Crystal record: Cs4Br2IClF4 (Amm2)

This crystal was derived from Cs2BrClF2 (I4mm) by replacing 50% of the Cl by I in an ordered pattern.

Our DFT code relaxed the cell in HSE06, with our DFT code's soft PAW datasets, plane waves to 420 eV, Gaussian smearing of 0.02 eV. A copy was also relaxed with r2SCAN (our DFT code) and the machine-learned potential PET-MAD-S 1.6.

Computing times, on virtual CPUs of a shared AMD EPYC server
Method | k-points | One run
HSE06 (our DFT code) | 5×4×5 | 78 s on 6 CPUs
r2SCAN (our DFT code) | 5×4×5 | 2.3 min on 1 CPU
TPSS (VASP) | 5×4×5 | not given
DD-PBE0 (VASP) | 3×3×3 | not given
PET-MAD-S 1.6 | n/a | under 1 s on 1 CPU
One run is the wall time to compute the 12-atom cell from scratch, at fixed geometry with those k-points, plus any analysis of its bands, orbitals and charges, which differs between methods. One run of DD-PBE0 (VASP) leaves out the run for its permittivity.

Spin-orbit coupling is left out of the properties listed below, though the crystal holds I. The formation energy's elemental references include the Br2 molecule and the I2 molecule.

Method | Band gap (eV) | Formation energy (eV/atom) | Volume per atom (Å³) | Bulk modulus (GPa)
HSE06 | 3.83 | −1.884 | 32.81 | n/a
r2SCAN | 2.75 | −2.031 | 31.48 | n/a
PET-MAD-S 1.6 | n/a | −2.052 | 31.44 | 19

In HSE06 the gap is indirect. The hybrid DD-PBE0 in the program VASP disagrees on the band gap, giving 5.75 eV. Local-orbital LDA in the program SIESTA disagrees on the volume per atom, giving 27.08 Å³.

At 0 K, HSE06 finds no imaginary vibration at the zone centre. Its HSE06 energy of mixing from Cs2BrClF2 and Cs2BrIF2 in the I4mm structure is +5 meV/atom.

The crystal is orthorhombic (Amm2). Its primitive cell in fractional coordinates:
a, b, c = 6.132, 6.148, 10.886 Å; α, β, γ = 90°, 106.36°, 90°
F 0.5035 0 0.0071
F 0.0231 0.5 0.0462
F 0.6532 0.5 0.3064
F 0.1367 0 0.2733
I 0.7666 0.5 0.5332
Cl 0.2887 0 0.5775
Br 0.8882 0.5 0.7763
Br 0.3945 0 0.7891
Cs 0.001 0 0.002
Cs 0.5002 0.5 0.0005
Cs 0.6541 0 0.3083
Cs 0.1573 0.5 0.3147